Relaxed structures: Bi4Se3Te3

One point defect at a time was put into Bi4Se3Te3: Se vacancy (site 1 of 3); Te vacancy (site 1 of 3). The perfect cell has 30 atoms. Its lattice was held, and the atoms relaxed.

A neutral Se vacancy (site 1 of 3) in Bi4Se3Te3 (Cm), 30-atom cell, relaxed in r2SCAN+D3(BJ):
29
Lattice="-0.0007 -7.3832 0.0007 6.3944 -3.6909 -0.0007 2.1283 1.2288 20.26" pbc="T T T"
Se 4.266 -7.389 0.107
Se 2.128 -3.685 0.107
Bi 6.393 -6.216 1.881
Bi 2.193 -6.117 1.885
Bi 4.207 -2.429 1.881
Te 6.394 -8.584 3.657
Te 4.24 -4.935 3.672
Te 2.157 -1.244 3.657
Se 4.264 -7.386 6.626
Se 2.129 -3.688 6.626
Se 6.388 -3.695 6.613
Bi 2.131 -6.152 8.123
Bi 6.391 -6.156 8.116
Bi 4.258 -2.461 8.116
Se 6.395 -8.618 9.98
Se 4.259 -4.924 9.981
Se 2.127 -1.227 9.98
Bi 4.253 -7.378 11.873
Bi 2.13 -3.702 11.873
Bi 6.4 -3.687 11.867
Te 6.391 -6.154 13.639
Te 4.26 -2.462 13.639
Te 2.132 -6.152 13.665
Te 4.29 -4.906 16.747
Te 6.356 -8.596 16.767
Te 2.128 -1.271 16.767
Bi 4.038 -7.255 18.527
Bi 2.13 -3.949 18.527
Bi 6.611 -3.566 18.532

A neutral Se vacancy (site 1 of 3) in Bi4Se3Te3 (Cm), 30-atom cell, relaxed in rVV10:
29
Lattice="0.0043 -7.5439 -0.0006 6.5311 -3.7757 0.0006 2.1782 1.2576 20.0537" pbc="T T T"
Se 4.363 -7.558 0.085
Se 2.172 -3.762 0.085
Bi 2.187 -6.284 1.92
Bi 6.531 -6.288 1.922
Bi 4.356 -2.519 1.922
Te 6.536 -8.781 3.713
Te 4.338 -5.042 3.739
Te 2.198 -1.269 3.713
Se 4.364 -7.55 6.441
Se 2.179 -3.765 6.441
Se 6.522 -3.781 6.434
Bi 2.181 -6.287 7.981
Bi 6.532 -6.291 7.974
Bi 4.353 -2.517 7.974
Se 6.54 -8.813 9.866
Se 4.357 -5.031 9.869
Se 2.173 -1.249 9.866
Bi 4.352 -7.539 11.796
Bi 2.182 -3.781 11.796
Bi 6.538 -3.772 11.781
Te 2.187 -6.284 13.624
Te 6.533 -6.29 13.59
Te 4.354 -2.517 13.59
Te 6.498 -8.782 16.525
Te 4.394 -5.01 16.496
Te 2.179 -1.301 16.525
Bi 4.224 -7.464 18.323
Bi 2.183 -3.93 18.323
Bi 6.663 -3.699 18.326
